Relaxed structures: MnCO3

Biaxial strain was applied to MnCO3 in the (10-10) plane. Positive strain is tensile. The atoms and the rest of the lattice relaxed, so that the only stress is the imposed one.

MnCO3 (R-3c), -0.5% biaxial strain in the (10-10) plane, spin-polarized, relaxed in r2SCAN (VASP):
{"group": "C2/c", "cell": {"a": 8.305, "b": 4.751, "c": 5.834, "beta": 118.11}, "sites": [["C", "4e", 0, 0.2504, 0.75], ["Mn", "4d", 0.25, 0.25, 0.5], ["O", "4e", 0, 0.4779, 0.25], ["O", "8f", 0.1348, 0.1148, 0.7502]]}

MnCO3 (R-3c), -0.5% biaxial strain in the (10-10) plane, spin-polarized, relaxed in PBE (GPAW):
{"group": "C2/c", "cell": {"a": 8.364, "b": 4.785, "c": 5.933, "beta": 117.84}, "sites": [["C", "4e", 0, 0.2502, 0.75], ["Mn", "4d", 0.25, 0.25, 0.5], ["O", "4e", 0, 0.4788, 0.25], ["O", "8f", 0.1345, 0.1149, 0.7502]]}

MnCO3 (R-3c), -1% biaxial strain in the (10-10) plane, spin-polarized, relaxed in PBE (GPAW):
{"group": "C2/c", "cell": {"a": 8.4, "b": 4.761, "c": 5.907, "beta": 117.91}, "sites": [["C", "4e", 0, 0.2505, 0.75], ["Mn", "4d", 0.25, 0.25, 0.5], ["O", "4e", 0, 0.4773, 0.25], ["O", "8f", 0.1341, 0.1149, 0.7505]]}

MnCO3 (R-3c), -1.5% biaxial strain in the (10-10) plane, spin-polarized, relaxed in r2SCAN (VASP):
{"group": "C2/c", "cell": {"a": 8.376, "b": 4.703, "c": 5.78, "beta": 118.2}, "sites": [["C", "4e", 0, 0.2513, 0.25], ["Mn", "4c", 0.25, 0.25, 0], ["O", "4e", 0, 0.4745, 0.75], ["O", "8f", 0.1339, 0.115, 0.2504]]}

MnCO3 (R-3c), -1.5% biaxial strain in the (10-10) plane, spin-polarized, relaxed in PBE (GPAW):
{"group": "C2/c", "cell": {"a": 8.436, "b": 4.737, "c": 5.881, "beta": 117.98}, "sites": [["C", "4e", 0, 0.2508, 0.75], ["Mn", "4d", 0.25, 0.25, 0.5], ["O", "4e", 0, 0.4757, 0.25], ["O", "8f", 0.1336, 0.1148, 0.7507]]}

MnCO3 (R-3c), -1.5% biaxial strain in the (10-10) plane, other dimensions held, spin-polarized, relaxed in r2SCAN (VASP):
{"group": "C2/c", "cell": {"a": 8.27, "b": 4.703, "c": 5.792, "beta": 118.42}, "sites": [["C", "4e", 0, 0.2506, 0.75], ["Mn", "4d", 0.25, 0.25, 0.5], ["O", "4e", 0, 0.4753, 0.25], ["O", "8f", 0.1352, 0.1142, 0.7499]]}

MnCO3 (R-3c), -1.5% biaxial strain in the (10-10) plane, other dimensions held, spin-polarized, relaxed in PBE (GPAW):
{"group": "C2/c", "cell": {"a": 8.329, "b": 4.737, "c": 5.889, "beta": 118.13}, "sites": [["C", "4e", 0, 0.2504, 0.75], ["Mn", "4d", 0.25, 0.25, 0.5], ["O", "4e", 0, 0.4762, 0.25], ["O", "8f", 0.1349, 0.1143, 0.7501]]}
